Crystal record: C14N2H6SeO (P1)

This crystal was derived from C7NH3S (P1) by replacing 50% of the S by Se in an ordered pattern, then replacing S by O.

Method
Our DFT code relaxed the cell in r2SCAN+D3(BJ), with our DFT code's soft PAW datasets, plane waves to 500 eV, Gaussian smearing of 0.02 eV. A copy was also relaxed with the hybrid HSE06+D3(BJ) (our DFT code).

Computing times, on virtual CPUs of a shared AMD EPYC server
Method | k-points | One run
r2SCAN+D3(BJ) (our DFT code) | 6×4×2 | 90 s on 1 CPU
r2SCAN+D3(BJ) (VASP) | 6×4×2 | not given
r2SCAN+D4 (our DFT code) | 6×4×2 | 92 s on 2 CPUs
mTASK (VASP) | 6×4×2 | not given
DD-RSH-CAM (our DFT code) | 4×2×1 | 71 s on 1 CPU
HSE06+D3(BJ) (our DFT code) | 5×3×2 | 2.9 min on 1 CPU
One run is the wall time to compute the 24-atom cell from scratch, at fixed geometry with those k-points, plus any analysis of its bands, orbitals and charges, which differs between methods. One run of DD-RSH-CAM (our DFT code) leaves out the run for its permittivity. Semilocal runs correct the energies, forces and stresses of HSE06+D3(BJ) (our DFT code) for a coarse k-mesh, and a single run's time leaves them out.

The cell's proportions changed by 31% as it relaxed. The formation energy's elemental references include diamond-cubic C. HSE06+D3(BJ) (our DFT code): In tests on layered crystals, this functional made a layer's own lattice about 1% too small, and put the layers about 3% too close. The HSE06+D3(BJ) k-mesh is coarse, which can put its gap about 0.05 eV off.

Structure
The crystal is triclinic (P1). Its primitive cell in POSCAR format:
C14N2H6SeO
1.0
3.7048 0.8258 -0.4733
1.5218 6.315 0.5019
-2.1421 1.4462 11.7408
H C N Se O
6 14 2 1 1
Direct
0.9034 0.2121 0.8877
0.1341 0.4985 0.0188
0.159 0.4337 0.8237
0.0657 0.6606 0.4192
0.9132 0.4497 0.2242
0.9233 0.3489 0.4311
0.9585 0.0439 0.8721
0.0233 0.8602 0.966
0.0897 0.6406 0.9475
0.1004 0.6039 0.8374
0.0421 0.7847 0.743
0.9933 0.9601 0.5604
0.9652 0.0059 0.7634
0.9934 0.0008 0.4379
0.0321 0.8296 0.376
0.0195 0.8947 0.2598
0.0162 0.9216 0.0764
0.979 0.1133 0.2048
0.9417 0.2814 0.2658
0.9485 0.2213 0.3813
0.0549 0.7667 0.6313
0.9835 0.1223 0.0908
0.8832 0.2218 0.6264
0.042 0.7708 0.1759

Properties
Band gap (eV): r2SCAN+D3(BJ) gives 1.90, HSE06+D3(BJ) gives 2.51
Formation energy (eV/atom): r2SCAN+D3(BJ) gives −0.023, HSE06+D3(BJ) gives 0.025
Volume per atom (Å³): r2SCAN+D3(BJ) gives 10.37, HSE06+D3(BJ) gives 10.47

In r2SCAN+D3(BJ) the gap is nearly direct; the valence edge is mainly C p; the conduction edge is mainly C p. The machine-learned potential MACE-MPA-0+D3(BJ) has no result, as it relaxes the crystal to another structure.